Relaxed structures: Sr2ZrTiO6

In Sr2ZrTiO6, every Zr atom was replaced by Sn, Hf or Pb. Each began in the structure of Sr2ZrTiO6, and the atoms and the lattice relaxed within its symmetry.

Sr2HfTiO6 (P4mm), unstable to distortion according to a learned potential, relaxed in PBE (Quantum ESPRESSO) (doubtful):
{"group": "P4mm", "cell": {"a": 4.042, "c": 8.114}, "sites": [["Hf", "1a", 0, 0, 0.7479], ["O", "1a", 0, 0, 0.477], ["O", "1a", 0, 0, 0.9976], ["O", "2c", 0, 0.5, 0.2377], ["O", "2c", 0, 0.5, 0.7246], ["Sr", "1b", 0.5, 0.5, 0.0218], ["Sr", "1b", 0.5, 0.5, 0.4939], ["Ti", "1a", 0, 0, 0.2493]]}
